Crystal record: SrInCoO4 (P-6)

The starting structure is that of BaSr2In6O12 (P3), with the In on one of its sites replaced by Co, and Ba replaced by Sr.

Method
VASP relaxed the atoms and the lattice in PBE+U, with PBE PAW potentials (O, Co, Sr_sv, In_d), a 520 eV cutoff, Gaussian smearing of 0.05 eV, U = 3.32 eV on Co d and 3×3×7 k-points along the computed cell's own vectors. r2SCAN was run once at that geometry, with no U, from the same starting spins. The spins are collinear and spin–orbit coupling is left out, so no moment has an orbital part. An atom's moment is the part within a sphere round it, so the atoms' moments needn't add up to the cell's. In a test, such moments on V to Ni lay typically 0.2 to 0.4 μB from measured ordered moments. In a test, a search of spin orders like the one below ended with antiparallel spins for three in four known antiferromagnets, and with parallel ones for seven in eight ferromagnets.

Computing times, on virtual CPUs of a shared Intel Xeon server
Method | k-points | Work | Runs | Total CPU time
PBE+U (VASP) | 3×3×7 | 1 cell of 21 atoms, relaxed | 16 | 8.2 h
r2SCAN (VASP) | 3×3×7 | 1 cell of 21 atoms, fixed geometry | 1 | 2.4 h
A total includes any relaxation, mostly from another method's geometry, and further runs for band edges, spin states, other properties or references, whose cells and meshes can differ.

The PBE+U formation energy is against the pure elements, each relaxed by the same method but with no U on Co. It includes the fitted corrections of Wang et al. (2021) that the Materials Project uses: −0.687 eV for each O and −1.638 eV for each Co. In a test on known compounds, such values lay typically 0.05 eV per atom from measured enthalpies, and over 0.18 in one case of ten. It doesn't show whether the crystal is stable against other compounds.

Structure
The crystal is hexagonal (P-6). Its 21-atom cell in extended XYZ format, in Å:
21
Lattice="9.6359 0 0 -4.8179 8.3449 0 0 0 3.3268" pbc="T T T"
O 4.615 4.605 0.848
O 6.499 2.045 0.848
O 3.34 1.694 0.848
O 5.307 6.577 2.511
O 7.86 0.46 2.511
O 1.286 1.308 2.511
O 2.344 6.618 0.848
O -0.258 3.006 0.848
O -2.086 7.066 0.848
O -2.286 4.693 2.511
O 0.389 7.979 2.511
O 1.897 4.018 2.511
Co 1.657 2.641 0.848
Co 6.277 5.589 0.848
Co 6.52 0.115 0.848
Sr 0 0 0.848
Sr 4.818 2.782 2.511
Sr 0 5.563 0.848
In 3.086 0.088 2.511
In 3.351 5.628 2.511
In 8.017 2.629 2.511

Spin moments in μB, in the same order of atoms:
PBE+U: 0.18 −0.16 0.18 0.20 −0.19 0.20 −0.12 0.14 0.13 0.18 −0.16 0.18 3.06 3.06 −3.06 0.01 0.00 0.00 0.01 0.00 0.01
r2SCAN: 0.20 −0.19 0.20 0.20 −0.20 0.21 −0.14 0.16 0.15 0.20 −0.18 0.19 3.03 3.03 −3.02 0.00 0.00 0.00 0.01 0.00 0.01

Results
Net spin moment of the 21-atom cell: PBE+U gives 4.00 μB, r2SCAN gives 4.00 μB
Formation energy: PBE+U gives −1.986 eV/atom
Volume: PBE+U gives 12.74 Å³ per atom

In PBE+U the state given has antiparallel spins that don't cancel, and a gap at the computed k-points. Its spins started with sizes of 4 μB on Co. The crystal was first relaxed from a start with parallel spins, and one other pattern of signs was then tried at that geometry. That lay 9 meV per atom of Co below the first state, so it was relaxed in its turn and is the one given. The first had parallel spins, with a net moment of 12.00 μB for this cell. So small a difference leaves the true order open. The same was done from low starting moments on Co, which ended 17 meV per atom higher, with no moment on Co. The relaxation kept the symmetry of the atoms and their starting spins. Any distortions of under 0.02 Å were then averaged out. The crystal started in the space group P3 and ended in P-6. That change may belong to this one state at 0 K, and need not be seen in a sample.